Mg3TiNi2 (Fd-3m)

The starting structure is Materials Project mp-1191806.

VASP relaxed the atoms and the lattice in PBE, with PBE PAW potentials (Mg, Ti_pv, Ni_pv), a 520 eV cutoff, Gaussian smearing of 0.1 eV and 4×4×4 k-points along the computed cell's own vectors. The spins are collinear and spin–orbit coupling is left out, so no moment has an orbital part. An atom's moment is the part within a sphere round it, so the atoms' moments needn't add up to the cell's.

Computing times, on virtual CPUs of a shared Intel Xeon server
Method | k-points | Work | Runs | Total CPU time
PBE (VASP) | 4×4×4 | 1 cell of 24 atoms, relaxed | 4 | 1.9 h
A total includes any relaxation, mostly from another method's geometry, and further runs for band edges, spin states, other properties or references, whose cells and meshes can differ.

The PBE formation energy is against the pure elements, each relaxed by the same method, and has no fitted corrections. In a test on known compounds, such values lay typically 0.05 eV per atom from measured enthalpies, and over 0.18 in one case of ten. It doesn't show whether the crystal is stable against other compounds.

Net spin moment of the 24-atom cell: PBE gives 0.00 μB
Formation energy: PBE gives −0.264 eV/atom
Volume: PBE gives 16.29 Å³ per atom

In PBE the state given has no atom with a moment of 0.1 μB or more, and no gap or one of under 0.1 eV. Its spins started with sizes of 1.5 μB on Ni. The crystal was first relaxed from a start with parallel spins, and two other patterns of signs were then tried at that geometry. Both ended with much the same moments as the first. An order that wasn't tried may lie lower. The relaxation kept the symmetry of the atoms and their starting spins. Any distortions of under 0.02 Å were then averaged out.

The crystal is cubic (Fd-3m). Its 24-atom cell in fractional coordinates:
a, b, c = 8.208, 8.208, 8.208 Å; α, β, γ = 60°, 60°, 60°
Mg 0.3073 0.3073 0.6927
Mg 0.6927 0.6927 0.3073
Mg 0.3073 0.6927 0.3073
Mg 0.6927 0.3073 0.6927
Mg 0.6927 0.3073 0.3073
Mg 0.3073 0.6927 0.6927
Mg 0.9427 0.9427 0.5573
Mg 0.5573 0.5573 0.9427
Mg 0.9427 0.5573 0.9427
Mg 0.5573 0.9427 0.5573
Mg 0.5573 0.9427 0.9427
Mg 0.9427 0.5573 0.5573
Ti 0.625 0.125 0.125
Ti 0.125 0.625 0.125
Ti 0.125 0.125 0.625
Ti 0.125 0.125 0.125
Ni 0.2415 0.9195 0.9195
Ni 0.9195 0.2415 0.9195
Ni 0.9195 0.9195 0.2415
Ni 0.9195 0.9195 0.9195
Ni 0.0085 0.3305 0.3305
Ni 0.3305 0.0085 0.3305
Ni 0.3305 0.3305 0.0085
Ni 0.3305 0.3305 0.3305

Spin moments in μB, in the same order of atoms:
PBE: 0.00 0.00 0.00 0.00 0.00 0.00 0.00 0.00 0.00 0.00 0.00 0.00 0.00 0.00 0.00 0.00 0.00 0.00 0.00 0.00 0.00 0.00 0.00 0.00

The measured lattice constant a is 11.6178 Å (Lu et al., 2001), while PBE gives 11.608 Å.